Relaxed structures: Ta2Ru

In Ta2Ru, a fraction x of the Ta atoms was replaced by Nb. Every composition used one cell of 6 atoms with 4 of these sites, and the atoms and the lattice relaxed.

Ta2Ru (Fmmm), relaxed in r2SCAN (our DFT code):
{"group": "Fmmm", "cell": {"a": 4.498, "b": 4.5, "c": 9.763}, "sites": [["Ru", "4a", 0, 0, 0], ["Ta", "8i", 0, 0, 0.3371]]}

Ta2Ru (Fmmm), relaxed in PBEsol (our DFT code):
{"group": "Fmmm", "cell": {"a": 4.482, "b": 4.487, "c": 9.669}, "sites": [["Ru", "4a", 0, 0, 0], ["Ta", "8i", 0, 0, 0.3372]]}

Ta2Ru (Fmmm), relaxed in vdW-DF3-opt2 (Quantum ESPRESSO):
{"group": "Fmmm", "cell": {"a": 4.5, "b": 4.504, "c": 9.699}, "sites": [["Ru", "4a", 0, 0, 0], ["Ta", "8i", 0, 0, 0.337]]}

Ta2Ru (Fmmm), relaxed in optB86b-vdW (VASP):
{"group": "Fmmm", "cell": {"a": 4.504, "b": 4.509, "c": 9.722}, "sites": [["Ru", "4a", 0, 0, 0], ["Ta", "8i", 0, 0, 0.3371]]}

Ta2Ru (Fmmm), relaxed in r2SCAN+D3(BJ)-ATM+SOC (our DFT code):
{"group": "Fmmm", "cell": {"a": 4.484, "b": 4.487, "c": 9.753}, "sites": [["Ru", "4a", 0, 0, 0], ["Ta", "8i", 0, 0, 0.3372]]}

Ta2Ru (Fmmm), relaxed in HSE06 (our DFT code):
{"group": "Fmmm", "cell": {"a": 4.469, "b": 4.475, "c": 9.841}, "sites": [["Ru", "4a", 0, 0, 0], ["Ta", "8i", 0, 0, 0.3368]]}

Ta2Ru (Fmmm), relaxed in LDA (SIESTA):
{"group": "Fmmm", "cell": {"a": 4.456, "b": 4.459, "c": 9.568}, "sites": [["Ru", "4a", 0, 0, 0], ["Ta", "8i", 0, 0, 0.3367]]}

Ta3NbRu2 (Amm2), relaxed in PBEsol (our DFT code):
{"group": "Amm2", "cell": {"a": 4.491, "b": 4.49, "c": 9.643}, "sites": [["Nb", "2a", 0, 0, 0.3343], ["Ru", "2a", 0, 0, 0.9996], ["Ru", "2b", 0.5, 0, 0.5016], ["Ta", "2a", 0, 0, 0.6615], ["Ta", "2b", 0.5, 0, 0.1639], ["Ta", "2b", 0.5, 0, 0.8392]]}

Ta3NbRu2 (Amm2), relaxed in vdW-DF3-opt2 (Quantum ESPRESSO):
{"group": "Amm2", "cell": {"a": 4.509, "b": 4.508, "c": 9.676}, "sites": [["Nb", "2a", 0, 0, 0.3341], ["Ru", "2a", 0, 0, 0.9995], ["Ru", "2b", 0.5, 0, 0.5017], ["Ta", "2a", 0, 0, 0.6616], ["Ta", "2b", 0.5, 0, 0.1641], ["Ta", "2b", 0.5, 0, 0.8391]]}

Ta3NbRu2 (Amm2), relaxed in optB86b-vdW (VASP):
{"group": "Amm2", "cell": {"a": 4.516, "b": 4.515, "c": 9.704}, "sites": [["Nb", "2a", 0, 0, 0.6662], ["Ru", "2a", 0, 0, 0.0005], ["Ru", "2b", 0.5, 0, 0.4978], ["Ta", "2a", 0, 0, 0.3388], ["Ta", "2b", 0.5, 0, 0.1606], ["Ta", "2b", 0.5, 0, 0.8361]]}

Ta3NbRu2 (Amm2), relaxed in r2SCAN+D3(BJ)-ATM+SOC (our DFT code):
{"group": "Amm2", "cell": {"a": 4.495, "b": 4.492, "c": 9.729}, "sites": [["Nb", "2a", 0, 0, 0.6662], ["Ru", "2a", 0, 0, 0.0005], ["Ru", "2b", 0.5, 0, 0.4979], ["Ta", "2a", 0, 0, 0.3388], ["Ta", "2b", 0.5, 0, 0.1606], ["Ta", "2b", 0.5, 0, 0.836]]}

Ta3NbRu2 (Amm2), relaxed in HSE06 (our DFT code):
{"group": "Amm2", "cell": {"a": 4.479, "b": 4.477, "c": 9.805}, "sites": [["Nb", "2a", 0, 0, 0.6666], ["Ru", "2a", 0, 0, 0.0002], ["Ru", "2b", 0.5, 0, 0.4984], ["Ta", "2a", 0, 0, 0.3385], ["Ta", "2b", 0.5, 0, 0.1606], ["Ta", "2b", 0.5, 0, 0.8357]]}

Ta3NbRu2 (Amm2), relaxed in LDA (SIESTA):
{"group": "Amm2", "cell": {"a": 4.465, "b": 4.464, "c": 9.555}, "sites": [["Nb", "2a", 0, 0, 0.6662], ["Ru", "2a", 0, 0, 0.0004], ["Ru", "2b", 0.5, 0, 0.4982], ["Ta", "2a", 0, 0, 0.3383], ["Ta", "2b", 0.5, 0, 0.1613], ["Ta", "2b", 0.5, 0, 0.8358]]}

TaNbRu (Fmm2), relaxed in r2SCAN (our DFT code):
{"group": "Fmm2", "cell": {"a": 4.511, "b": 4.513, "c": 9.731}, "sites": [["Nb", "4a", 0, 0, 0.6638], ["Ru", "4a", 0, 0, 0.9985], ["Ta", "4a", 0, 0, 0.3377]]}

TaNbRu (started in Fmm2), relaxed in PBEsol (our DFT code):
{"group": "I4mm", "cell": {"a": 3.178, "c": 9.622}, "sites": [["Nb", "2a", 0, 0, 0.6637], ["Ru", "2a", 0, 0, 0.9988], ["Ta", "2a", 0, 0, 0.3375]]}

TaNbRu (Fmm2), relaxed in vdW-DF3-opt2 (Quantum ESPRESSO):
{"group": "Fmm2", "cell": {"a": 4.512, "b": 4.513, "c": 9.658}, "sites": [["Nb", "4a", 0, 0, 0.6638], ["Ru", "4a", 0, 0, 0.9988], ["Ta", "4a", 0, 0, 0.3374]]}

TaNbRu (Fmm2), relaxed in optB86b-vdW (VASP):
{"group": "Fmm2", "cell": {"a": 4.521, "b": 4.522, "c": 9.692}, "sites": [["Nb", "4a", 0, 0, 0.3361], ["Ru", "4a", 0, 0, 0.0018], ["Ta", "4a", 0, 0, 0.6621]]}

TaNbRu (Fmm2), relaxed in r2SCAN+D3(BJ)-ATM+SOC (our DFT code):
{"group": "Fmm2", "cell": {"a": 4.5, "b": 4.501, "c": 9.71}, "sites": [["Nb", "4a", 0, 0, 0.6638], ["Ru", "4a", 0, 0, 0.9985], ["Ta", "4a", 0, 0, 0.3377]]}

TaNbRu (Fmm2), relaxed in HSE06 (our DFT code):
{"group": "Fmm2", "cell": {"a": 4.479, "b": 4.486, "c": 9.774}, "sites": [["Nb", "4a", 0, 0, 0.6638], ["Ru", "4a", 0, 0, 0.9988], ["Ta", "4a", 0, 0, 0.3374]]}

TaNbRu (Fmm2), relaxed in LDA (SIESTA):
{"group": "Fmm2", "cell": {"a": 4.469, "b": 4.47, "c": 9.545}, "sites": [["Nb", "4a", 0, 0, 0.6641], ["Ru", "4a", 0, 0, 0.9985], ["Ta", "4a", 0, 0, 0.3374]]}

TaNb3Ru2 (Amm2), relaxed in PBEsol (our DFT code):
{"group": "Amm2", "cell": {"a": 4.502, "b": 4.498, "c": 9.594}, "sites": [["Nb", "2a", 0, 0, 0.6649], ["Nb", "2b", 0.5, 0, 0.1622], ["Nb", "2b", 0.5, 0, 0.8344], ["Ru", "2a", 0, 0, 0.0005], ["Ru", "2b", 0.5, 0, 0.4984], ["Ta", "2a", 0, 0, 0.3396]]}

TaNb3Ru2 (Amm2), relaxed in vdW-DF3-opt2 (Quantum ESPRESSO):
{"group": "Amm2", "cell": {"a": 4.521, "b": 4.516, "c": 9.635}, "sites": [["Nb", "2a", 0, 0, 0.6651], ["Nb", "2b", 0.5, 0, 0.1622], ["Nb", "2b", 0.5, 0, 0.8343], ["Ru", "2a", 0, 0, 0.0005], ["Ru", "2b", 0.5, 0, 0.4983], ["Ta", "2a", 0, 0, 0.3395]]}

TaNb3Ru2 (Amm2), relaxed in optB86b-vdW (VASP):
{"group": "Amm2", "cell": {"a": 4.533, "b": 4.528, "c": 9.669}, "sites": [["Nb", "2a", 0, 0, 0.6651], ["Nb", "2b", 0.5, 0, 0.1621], ["Nb", "2b", 0.5, 0, 0.8345], ["Ru", "2a", 0, 0, 0.0003], ["Ru", "2b", 0.5, 0, 0.4979], ["Ta", "2a", 0, 0, 0.3402]]}

TaNb3Ru2 (Amm2), relaxed in r2SCAN+D3(BJ)-ATM+SOC (our DFT code):
{"group": "Amm2", "cell": {"a": 4.514, "b": 4.506, "c": 9.674}, "sites": [["Nb", "2a", 0, 0, 0.3346], ["Nb", "2b", 0.5, 0, 0.166], ["Nb", "2b", 0.5, 0, 0.8382], ["Ru", "2a", 0, 0, 0.9994], ["Ru", "2b", 0.5, 0, 0.5021], ["Ta", "2a", 0, 0, 0.6598]]}

TaNb3Ru2 (Amm2), relaxed in HSE06 (our DFT code):
{"group": "Amm2", "cell": {"a": 4.497, "b": 4.479, "c": 9.741}, "sites": [["Nb", "2a", 0, 0, 0.3349], ["Nb", "2b", 0.5, 0, 0.1662], ["Nb", "2b", 0.5, 0, 0.8381], ["Ru", "2a", 0, 0, 0.9994], ["Ru", "2b", 0.5, 0, 0.5016], ["Ta", "2a", 0, 0, 0.6598]]}

TaNb3Ru2 (Amm2), relaxed in LDA (SIESTA):
{"group": "Amm2", "cell": {"a": 4.479, "b": 4.476, "c": 9.528}, "sites": [["Nb", "2a", 0, 0, 0.3348], ["Nb", "2b", 0.5, 0, 0.1656], ["Nb", "2b", 0.5, 0, 0.8374], ["Ru", "2a", 0, 0, 0.9998], ["Ru", "2b", 0.5, 0, 0.5017], ["Ta", "2a", 0, 0, 0.6606]]}

Nb2Ru (Fmmm), relaxed in r2SCAN (our DFT code):
{"group": "Fmmm", "cell": {"a": 4.527, "b": 4.531, "c": 9.674}, "sites": [["Nb", "8i", 0, 0, 0.3367], ["Ru", "4a", 0, 0, 0]]}

Nb2Ru (Fmmm), relaxed in PBEsol (our DFT code):
{"group": "Fmmm", "cell": {"a": 4.502, "b": 4.505, "c": 9.572}, "sites": [["Nb", "8i", 0, 0, 0.3366], ["Ru", "4a", 0, 0, 0]]}

Nb2Ru (Fmmm), relaxed in vdW-DF3-opt2 (Quantum ESPRESSO):
{"group": "Fmmm", "cell": {"a": 4.521, "b": 4.525, "c": 9.616}, "sites": [["Nb", "8i", 0, 0, 0.3365], ["Ru", "4a", 0, 0, 0]]}

Nb2Ru (Fmmm), relaxed in optB86b-vdW (VASP):
{"group": "Fmmm", "cell": {"a": 4.536, "b": 4.539, "c": 9.655}, "sites": [["Nb", "8i", 0, 0, 0.3368], ["Ru", "4a", 0, 0, 0]]}

Nb2Ru (Fmmm), relaxed in r2SCAN+D3(BJ)-ATM+SOC (our DFT code):
{"group": "Fmmm", "cell": {"a": 4.516, "b": 4.521, "c": 9.646}, "sites": [["Nb", "8i", 0, 0, 0.3366], ["Ru", "4a", 0, 0, 0]]}

Nb2Ru (Fmmm), relaxed in LDA (SIESTA):
{"group": "Fmmm", "cell": {"a": 4.483, "b": 4.487, "c": 9.517}, "sites": [["Nb", "8i", 0, 0, 0.3365], ["Ru", "4a", 0, 0, 0]]}
